Relaxed structures: In3Ga4AlAs8

Biaxial strain was applied to In3Ga4AlAs8 in the (010) plane. Positive strain is tensile. Indices refer to the conventional cell of the ordered crystal (Pm). On the hexagonal axes of the simpler crystal in which Al and In aren't told apart, (010) is of the type {11-20}. The atoms and the rest of the lattice relaxed, so that the only stress is the imposed one.

In3Ga4AlAs8 (Pm), relaxed in OFR2 (VASP):
{"group": "Pm", "cell": {"a": 6.758, "b": 4.09, "c": 14.174, "beta": 90.04}, "sites": [["Al", "1b", 0.5023, 0.5, 0.5837], ["As", "1a", 0.109, 0, 0.3348], ["As", "1a", 0.1096, 0, 0.8317], ["As", "1a", 0.6342, 0, 0.6559], ["As", "1a", 0.6387, 0, 0.1697], ["As", "1b", 0.109, 0.5, 0.0831], ["As", "1b", 0.1323, 0.5, 0.5845], ["As", "1b", 0.6382, 0.5, 0.4265], ["As", "1b", 0.6387, 0.5, 0.9143], ["Ga", "1a", 0.0002, 0, 0.6641], ["Ga", "1a", 0.9984, 0, 0.1675], ["Ga", "1b", 0.0003, 0.5, 0.4201], ["Ga", "1b", 0.9984, 0.5, 0.9156], ["In", "1a", 0.4968, 0, 0.3386], ["In", "1a", 0.4978, 0, 0.8269], ["In", "1b", 0.4959, 0.5, 0.083]]}

In3Ga4AlAs8 (Pm), -1% biaxial strain in the (010) plane, relaxed in r2SCAN (VASP):
{"group": "Pm", "cell": {"a": 6.721, "b": 4.139, "c": 14.11, "beta": 90.02}, "sites": [["Al", "1b", 0.5034, 0.5, 0.5837], ["As", "1a", 0.1086, 0, 0.3357], ["As", "1a", 0.1088, 0, 0.8326], ["As", "1a", 0.6334, 0, 0.6544], ["As", "1a", 0.6372, 0, 0.1686], ["As", "1b", 0.1079, 0.5, 0.0841], ["As", "1b", 0.1331, 0.5, 0.5856], ["As", "1b", 0.6376, 0.5, 0.4258], ["As", "1b", 0.6376, 0.5, 0.913], ["Ga", "1a", 0.0009, 0, 0.6642], ["Ga", "1a", 0.9983, 0, 0.1677], ["Ga", "1b", 0.0016, 0.5, 0.4205], ["Ga", "1b", 0.9989, 0.5, 0.9158], ["In", "1a", 0.498, 0, 0.3388], ["In", "1a", 0.4985, 0, 0.8267], ["In", "1b", 0.4962, 0.5, 0.0829]]}

In3Ga4AlAs8 (Pm), -1% biaxial strain in the (010) plane, relaxed in PBEsol (VASP):
{"group": "Pm", "cell": {"a": 6.71, "b": 4.134, "c": 14.09, "beta": 90.02}, "sites": [["Al", "1b", 0.5025, 0.5, 0.5839], ["As", "1a", 0.1087, 0, 0.3356], ["As", "1a", 0.1088, 0, 0.8327], ["As", "1a", 0.6338, 0, 0.6545], ["As", "1a", 0.6371, 0, 0.1685], ["As", "1b", 0.1078, 0.5, 0.084], ["As", "1b", 0.1319, 0.5, 0.5858], ["As", "1b", 0.6373, 0.5, 0.913], ["As", "1b", 0.638, 0.5, 0.4255], ["Ga", "1a", 0.0013, 0, 0.6644], ["Ga", "1a", 0.999, 0, 0.1676], ["Ga", "1b", 0.0026, 0.5, 0.4204], ["Ga", "1b", 0.9993, 0.5, 0.9158], ["In", "1a", 0.4978, 0, 0.3388], ["In", "1a", 0.4982, 0, 0.8266], ["In", "1b", 0.4959, 0.5, 0.0829]]}

In3Ga4AlAs8 (Pm), -1% biaxial strain in the (010) plane, relaxed in OFR2 (VASP):
{"group": "Pm", "cell": {"a": 6.691, "b": 4.118, "c": 14.033, "beta": 90.04}, "sites": [["Al", "1b", 0.5029, 0.5, 0.5837], ["As", "1a", 0.1086, 0, 0.3358], ["As", "1a", 0.1087, 0, 0.8328], ["As", "1a", 0.6342, 0, 0.6544], ["As", "1a", 0.6376, 0, 0.1684], ["As", "1b", 0.1077, 0.5, 0.0843], ["As", "1b", 0.1323, 0.5, 0.5857], ["As", "1b", 0.6379, 0.5, 0.913], ["As", "1b", 0.638, 0.5, 0.4254], ["Ga", "1a", 0.001, 0, 0.6643], ["Ga", "1a", 0.9987, 0, 0.1679], ["Ga", "1b", 0.0016, 0.5, 0.4204], ["Ga", "1b", 0.9991, 0.5, 0.916], ["In", "1a", 0.4977, 0, 0.3386], ["In", "1a", 0.4982, 0, 0.8265], ["In", "1b", 0.4958, 0.5, 0.0828]]}

In3Ga4AlAs8 (Pm), -1% biaxial strain in the (010) plane, relaxed in LDA (CP2K):
{"group": "Pm", "cell": {"a": 6.664, "b": 4.103, "c": 13.985, "beta": 90.02}, "sites": [["Al", "1b", 0.5026, 0.5, 0.5839], ["As", "1a", 0.1087, 0, 0.3356], ["As", "1a", 0.1088, 0, 0.8326], ["As", "1a", 0.6336, 0, 0.6541], ["As", "1a", 0.637, 0, 0.1686], ["As", "1b", 0.1075, 0.5, 0.084], ["As", "1b", 0.1326, 0.5, 0.5857], ["As", "1b", 0.6373, 0.5, 0.9131], ["As", "1b", 0.638, 0.5, 0.4259], ["Ga", "1a", 0.0013, 0, 0.6643], ["Ga", "1a", 0.9989, 0, 0.1677], ["Ga", "1b", 0.0027, 0.5, 0.4204], ["Ga", "1b", 0.9993, 0.5, 0.9158], ["In", "1a", 0.4979, 0, 0.3389], ["In", "1a", 0.4982, 0, 0.8264], ["In", "1b", 0.4955, 0.5, 0.083]]}

In3Ga4AlAs8 (Pm), +1% biaxial strain in the (010) plane, relaxed in r2SCAN (VASP):
{"group": "Pm", "cell": {"a": 6.857, "b": 4.087, "c": 14.395, "beta": 90.02}, "sites": [["Al", "1b", 0.5035, 0.5, 0.5838], ["As", "1a", 0.1099, 0, 0.8307], ["As", "1a", 0.11, 0, 0.3336], ["As", "1a", 0.6343, 0, 0.6572], ["As", "1a", 0.6382, 0, 0.171], ["As", "1b", 0.1092, 0.5, 0.082], ["As", "1b", 0.1342, 0.5, 0.5833], ["As", "1b", 0.6382, 0.5, 0.9157], ["As", "1b", 0.6388, 0.5, 0.4278], ["Ga", "1a", 0.0007, 0, 0.6636], ["Ga", "1a", 0.9965, 0, 0.1669], ["Ga", "1b", 0.0004, 0.5, 0.4197], ["Ga", "1b", 0.9967, 0.5, 0.9153], ["In", "1a", 0.4969, 0, 0.339], ["In", "1a", 0.4973, 0, 0.8273], ["In", "1b", 0.4952, 0.5, 0.0833]]}

In3Ga4AlAs8 (Pm), +1% biaxial strain in the (010) plane, relaxed in PBEsol (VASP):
{"group": "Pm", "cell": {"a": 6.846, "b": 4.077, "c": 14.375, "beta": 90.02}, "sites": [["Al", "1b", 0.5022, 0.5, 0.5839], ["As", "1a", 0.1101, 0, 0.3335], ["As", "1a", 0.1102, 0, 0.8306], ["As", "1a", 0.6348, 0, 0.6574], ["As", "1a", 0.6382, 0, 0.171], ["As", "1b", 0.1092, 0.5, 0.082], ["As", "1b", 0.133, 0.5, 0.5834], ["As", "1b", 0.6384, 0.5, 0.9157], ["As", "1b", 0.6391, 0.5, 0.4275], ["Ga", "1a", 0.0008, 0, 0.6638], ["Ga", "1a", 0.9972, 0, 0.1671], ["Ga", "1b", 0.0009, 0.5, 0.4198], ["Ga", "1b", 0.9975, 0.5, 0.9153], ["In", "1a", 0.4965, 0, 0.3388], ["In", "1a", 0.4972, 0, 0.827], ["In", "1b", 0.4947, 0.5, 0.0832]]}

In3Ga4AlAs8 (Pm), +1% biaxial strain in the (010) plane, relaxed in OFR2 (VASP):
{"group": "Pm", "cell": {"a": 6.826, "b": 4.066, "c": 14.316, "beta": 90.04}, "sites": [["Al", "1b", 0.5019, 0.5, 0.5836], ["As", "1a", 0.1096, 0, 0.3339], ["As", "1a", 0.1102, 0, 0.8309], ["As", "1a", 0.6344, 0, 0.6571], ["As", "1a", 0.6394, 0, 0.1708], ["As", "1b", 0.11, 0.5, 0.0822], ["As", "1b", 0.1324, 0.5, 0.5836], ["As", "1b", 0.6386, 0.5, 0.4274], ["As", "1b", 0.6394, 0.5, 0.9154], ["Ga", "1a", 0.9979, 0, 0.1672], ["Ga", "1a", 0.9997, 0, 0.664], ["Ga", "1b", 0.9979, 0.5, 0.9155], ["Ga", "1b", 0.9996, 0.5, 0.42], ["In", "1a", 0.4962, 0, 0.3385], ["In", "1a", 0.4973, 0, 0.827], ["In", "1b", 0.4957, 0.5, 0.083]]}

In3Ga4AlAs8 (Pm), +1% biaxial strain in the (010) plane, relaxed in LDA (CP2K):
{"group": "Pm", "cell": {"a": 6.798, "b": 4.047, "c": 14.267, "beta": 90.02}, "sites": [["Al", "1b", 0.5024, 0.5, 0.5839], ["As", "1a", 0.11, 0, 0.3336], ["As", "1a", 0.1103, 0, 0.8306], ["As", "1a", 0.6346, 0, 0.657], ["As", "1a", 0.6382, 0, 0.171], ["As", "1b", 0.1091, 0.5, 0.082], ["As", "1b", 0.1335, 0.5, 0.5834], ["As", "1b", 0.6384, 0.5, 0.9157], ["As", "1b", 0.639, 0.5, 0.4278], ["Ga", "1a", 0.0008, 0, 0.6638], ["Ga", "1a", 0.9973, 0, 0.1671], ["Ga", "1b", 0.001, 0.5, 0.4198], ["Ga", "1b", 0.9975, 0.5, 0.9153], ["In", "1a", 0.4964, 0, 0.3388], ["In", "1a", 0.4972, 0, 0.8269], ["In", "1b", 0.4945, 0.5, 0.0832]]}

In3Ga4AlAs8 (Pm), +2% biaxial strain in the (010) plane, relaxed in r2SCAN (VASP):
{"group": "Pm", "cell": {"a": 6.925, "b": 4.066, "c": 14.537, "beta": 90.02}, "sites": [["Al", "1b", 0.5033, 0.5, 0.5837], ["As", "1a", 0.1103, 0, 0.333], ["As", "1a", 0.1105, 0, 0.83], ["As", "1a", 0.6342, 0, 0.6582], ["As", "1a", 0.6389, 0, 0.1719], ["As", "1b", 0.1102, 0.5, 0.0814], ["As", "1b", 0.1342, 0.5, 0.5825], ["As", "1b", 0.6388, 0.5, 0.4285], ["As", "1b", 0.639, 0.5, 0.9166], ["Ga", "1a", 0.0002, 0, 0.6633], ["Ga", "1a", 0.9961, 0, 0.1667], ["Ga", "1b", 0.9964, 0.5, 0.9151], ["Ga", "1b", 0.9993, 0.5, 0.4196], ["In", "1a", 0.4963, 0, 0.3388], ["In", "1a", 0.4971, 0, 0.8274], ["In", "1b", 0.4953, 0.5, "1/12"]]}

In3Ga4AlAs8 (Pm), +2% biaxial strain in the (010) plane, relaxed in PBEsol (VASP):
{"group": "Pm", "cell": {"a": 6.913, "b": 4.054, "c": 14.517, "beta": 90.02}, "sites": [["Al", "1b", 0.5023, 0.5, 0.5838], ["As", "1a", 0.1107, 0, 0.3328], ["As", "1a", 0.1108, 0, 0.8298], ["As", "1a", 0.6351, 0, 0.6585], ["As", "1a", 0.6387, 0, 0.1719], ["As", "1b", 0.1098, 0.5, 0.0812], ["As", "1b", 0.1333, 0.5, 0.5824], ["As", "1b", 0.6388, 0.5, 0.9168], ["As", "1b", 0.6395, 0.5, 0.4283], ["Ga", "1a", 0.0005, 0, 0.6635], ["Ga", "1a", 0.9965, 0, 0.1669], ["Ga", "1b", 0.0002, 0.5, 0.4195], ["Ga", "1b", 0.9967, 0.5, 0.915], ["In", "1a", 0.4961, 0, 0.3388], ["In", "1a", 0.4968, 0, 0.8273], ["In", "1b", 0.4944, 0.5, 0.0833]]}

In3Ga4AlAs8 (Pm), +2% biaxial strain in the (010) plane, relaxed in OFR2 (VASP):
{"group": "Pm", "cell": {"a": 6.894, "b": 4.044, "c": 14.458, "beta": 90.04}, "sites": [["Al", "1b", 0.502, 0.5, 0.5835], ["As", "1a", 0.11, 0, 0.3331], ["As", "1a", 0.1108, 0, 0.8301], ["As", "1a", 0.6349, 0, 0.6582], ["As", "1a", 0.6396, 0, 0.1717], ["As", "1b", 0.1103, 0.5, 0.0814], ["As", "1b", 0.1328, 0.5, 0.5828], ["As", "1b", 0.6392, 0.5, 0.4281], ["As", "1b", 0.6398, 0.5, 0.9165], ["Ga", "1a", 0.9969, 0, 0.1669], ["Ga", "1a", 0.9998, 0, 0.6639], ["Ga", "1b", 0.9972, 0.5, 0.9154], ["Ga", "1b", 0.9993, 0.5, 0.4199], ["In", "1a", 0.4956, 0, 0.3385], ["In", "1a", 0.4969, 0, 0.8271], ["In", "1b", 0.4951, 0.5, 0.083]]}

In3Ga4AlAs8 (Pm), +2% biaxial strain in the (010) plane, relaxed in LDA (CP2K):
{"group": "Pm", "cell": {"a": 6.866, "b": 4.024, "c": 14.408, "beta": 90.02}, "sites": [["Al", "1b", 0.5025, 0.5, 0.5838], ["As", "1a", 0.1106, 0, 0.3329], ["As", "1a", 0.1109, 0, 0.8299], ["As", "1a", 0.6348, 0, 0.6582], ["As", "1a", 0.6387, 0, 0.1719], ["As", "1b", 0.1097, 0.5, 0.0812], ["As", "1b", 0.1338, 0.5, 0.5825], ["As", "1b", 0.6388, 0.5, 0.9167], ["As", "1b", 0.6393, 0.5, 0.4285], ["Ga", "1a", 0.0006, 0, 0.6636], ["Ga", "1a", 0.9965, 0, 0.1669], ["Ga", "1b", 0.0002, 0.5, 0.4197], ["Ga", "1b", 0.9968, 0.5, 0.915], ["In", "1a", 0.4959, 0, 0.3388], ["In", "1a", 0.4969, 0, 0.8271], ["In", "1b", 0.4941, 0.5, 0.0832]]}

In3Ga4AlAs8 (Pm), +2% biaxial strain in the (010) plane, other dimensions held, relaxed in r2SCAN (VASP):
{"group": "Pm", "cell": {"a": 6.925, "b": 4.112, "c": 14.537, "beta": 90.02}, "sites": [["Al", "1b", 0.5037, 0.5, 0.5836], ["As", "1a", 0.1101, 0, 0.3336], ["As", "1a", 0.1103, 0, 0.8306], ["As", "1a", 0.6337, 0, 0.6575], ["As", "1a", 0.6382, 0, 0.1711], ["As", "1b", 0.1098, 0.5, 0.082], ["As", "1b", 0.1339, 0.5, 0.5831], ["As", "1b", 0.6382, 0.5, 0.4278], ["As", "1b", 0.6383, 0.5, 0.9158], ["Ga", "1a", 0.0005, 0, 0.6636], ["Ga", "1a", 0.9963, 0, 0.1669], ["Ga", "1b", 0.9965, 0.5, 0.9152], ["Ga", "1b", 0.9998, 0.5, 0.4197], ["In", "1a", 0.497, 0, 0.3388], ["In", "1a", 0.4978, 0, 0.8274], ["In", "1b", 0.4958, 0.5, 0.0833]]}

In3Ga4AlAs8 (Pm), +2% biaxial strain in the (010) plane, other dimensions held, relaxed in PBEsol (VASP):
{"group": "Pm", "cell": {"a": 6.913, "b": 4.104, "c": 14.517, "beta": 90.02}, "sites": [["Al", "1b", 0.5026, 0.5, 0.5837], ["As", "1a", 0.1105, 0, 0.3335], ["As", "1a", 0.1105, 0, 0.8305], ["As", "1a", 0.6344, 0, 0.6577], ["As", "1a", 0.6381, 0, 0.1711], ["As", "1b", 0.1096, 0.5, 0.0819], ["As", "1b", 0.1329, 0.5, 0.5831], ["As", "1b", 0.6381, 0.5, 0.916], ["As", "1b", 0.6388, 0.5, 0.4275], ["Ga", "1a", 0.0007, 0, 0.6637], ["Ga", "1a", 0.9968, 0, 0.1671], ["Ga", "1b", 0.0005, 0.5, 0.4197], ["Ga", "1b", 0.9969, 0.5, 0.9152], ["In", "1a", 0.4969, 0, 0.3388], ["In", "1a", 0.4975, 0, 0.8273], ["In", "1b", 0.4951, 0.5, 0.0833]]}

In3Ga4AlAs8 (Pm), +2% biaxial strain in the (010) plane, other dimensions held, relaxed in OFR2 (VASP):
{"group": "Pm", "cell": {"a": 6.894, "b": 4.09, "c": 14.458, "beta": 90.04}, "sites": [["Al", "1b", 0.5023, 0.5, 0.5834], ["As", "1a", 0.1098, 0, 0.3337], ["As", "1a", 0.1106, 0, 0.8308], ["As", "1a", 0.6343, 0, 0.6575], ["As", "1a", 0.639, 0, 0.171], ["As", "1b", 0.1102, 0.5, 0.082], ["As", "1b", 0.1324, 0.5, 0.5834], ["As", "1b", 0.6386, 0.5, 0.4274], ["As", "1b", 0.6392, 0.5, 0.9157], ["Ga", "1a", 0.9971, 0, 0.1671], ["Ga", "1a", 0.9999, 0, 0.6641], ["Ga", "1b", 0.9975, 0.5, 0.9155], ["Ga", "1b", 0.9995, 0.5, 0.42], ["In", "1a", 0.4963, 0, 0.3385], ["In", "1a", 0.4975, 0, 0.8271], ["In", "1b", 0.4958, 0.5, 0.083]]}

In3Ga4AlAs8 (Pm), +2% biaxial strain in the (010) plane, other dimensions held, relaxed in LDA (CP2K):
{"group": "Pm", "cell": {"a": 6.866, "b": 4.073, "c": 14.408, "beta": 90.02}, "sites": [["Al", "1b", 0.5028, 0.5, 0.5837], ["As", "1a", 0.1104, 0, 0.3335], ["As", "1a", 0.1107, 0, 0.8305], ["As", "1a", 0.6342, 0, 0.6575], ["As", "1a", 0.638, 0, 0.1711], ["As", "1b", 0.1095, 0.5, 0.0819], ["As", "1b", 0.1334, 0.5, 0.5832], ["As", "1b", 0.6381, 0.5, 0.9159], ["As", "1b", 0.6386, 0.5, 0.4278], ["Ga", "1a", 0.0007, 0, 0.6638], ["Ga", "1a", 0.9968, 0, 0.1671], ["Ga", "1b", 0.0005, 0.5, 0.4198], ["Ga", "1b", 0.997, 0.5, 0.9152], ["In", "1a", 0.4967, 0, 0.3387], ["In", "1a", 0.4975, 0, 0.8271], ["In", "1b", 0.4949, 0.5, 0.0832]]}
